Relaxed structures: GaAl4AsSb4

In GaAl4AsSb4, every Ga atom was replaced by B or In. Each began in the structure of GaAl4AsSb4, and the atoms and the lattice relaxed within its symmetry.

BAl4AsSb4 (Imm2), relaxed in PBEsol (VASP):
{"group": "Imm2", "cell": {"a": 4.142, "b": 21.045, "c": 5.875}, "sites": [["Al", "4d", 0, 0.0851, 0.014], ["Al", "4d", 0, 0.3053, 0.002], ["As", "2a", 0, 0, 0.3056], ["B", "2b", 0, 0.5, 0.9913], ["Sb", "4d", 0, 0.1965, 0.2283], ["Sb", "4d", 0, 0.4146, 0.2323]]}

InAl4AsSb4 (Imm2), relaxed in PBEsol (VASP):
{"group": "Imm2", "cell": {"a": 4.356, "b": 21.663, "c": 6.139}, "sites": [["Al", "4d", 0, 0.0952, 0.9942], ["Al", "4d", 0, 0.2975, 0.9936], ["As", "2a", 0, 0, 0.774], ["In", "2b", 0, 0.5, 0.0259], ["Sb", "4d", 0, 0.1966, 0.744], ["Sb", "4d", 0, 0.3979, 0.7432]]}

InAl4AsSb4 (Imm2), held on the lattice of GaAl4AsSb4, relaxed in r2SCAN (VASP):
{"group": "Imm2", "cell": {"a": 4.306, "b": 21.51, "c": 6.063}, "sites": [["Al", "4d", 0, 0.0951, 0.9936], ["Al", "4d", 0, 0.2974, 0.9932], ["As", "2a", 0, 0, 0.7757], ["In", "2b", 0, 0.5, 0.0256], ["Sb", "4d", 0, 0.1965, 0.7443], ["Sb", "4d", 0, 0.3976, 0.7431]]}

InAl4AsSb4 (Imm2), held on the lattice of GaAl4AsSb4, relaxed in PBEsol (VASP):
{"group": "Imm2", "cell": {"a": 4.297, "b": 21.466, "c": 6.048}, "sites": [["Al", "4d", 0, 0.095, 0.0059], ["Al", "4d", 0, 0.2971, 0.0068], ["As", "2a", 0, 0, 0.226], ["In", "2b", 0, 0.5, 0.9748], ["Sb", "4d", 0, 0.1963, 0.2556], ["Sb", "4d", 0, 0.3977, 0.2562]]}
